Relaxed structures: LiC

Biaxial strain was applied to LiC in the (001) plane. Positive strain is tensile. The atoms and the rest of the lattice relaxed, so that the only stress is the imposed one.

LiC (Immm), +1.5% biaxial strain in the (001) plane, relaxed in PBEsol (GPAW) (doubtful):
{"group": "Immm", "cell": {"a": 3.642, "b": 4.904, "c": 5.311}, "sites": [["C", "4g", 0, 0.1285, 0], ["Li", "4j", 0, 0.5, 0.2389]]}

LiC (Immm), +3% biaxial strain in the (001) plane, relaxed in PBEsol (GPAW):
{"group": "Immm", "cell": {"a": 3.695, "b": 4.976, "c": 5.285}, "sites": [["C", "4g", 0, 0.1267, 0], ["Li", "4j", 0, 0.5, 0.239]]}

LiC (Immm), +4.5% biaxial strain in the (001) plane, relaxed in PBEsol (GPAW) (doubtful):
{"group": "Immm", "cell": {"a": 3.749, "b": 5.049, "c": 5.263}, "sites": [["C", "4g", 0, 0.1251, 0], ["Li", "4j", 0, 0.5, 0.2393]]}

LiC (Immm), +4.5% biaxial strain in the (001) plane, other dimensions held, relaxed in PBEsol (GPAW) (doubtful):
{"group": "Immm", "cell": {"a": 3.749, "b": 5.049, "c": 5.341}, "sites": [["C", "4g", 0, 0.1251, 0], ["Li", "4j", 0, 0.5, 0.2389]]}
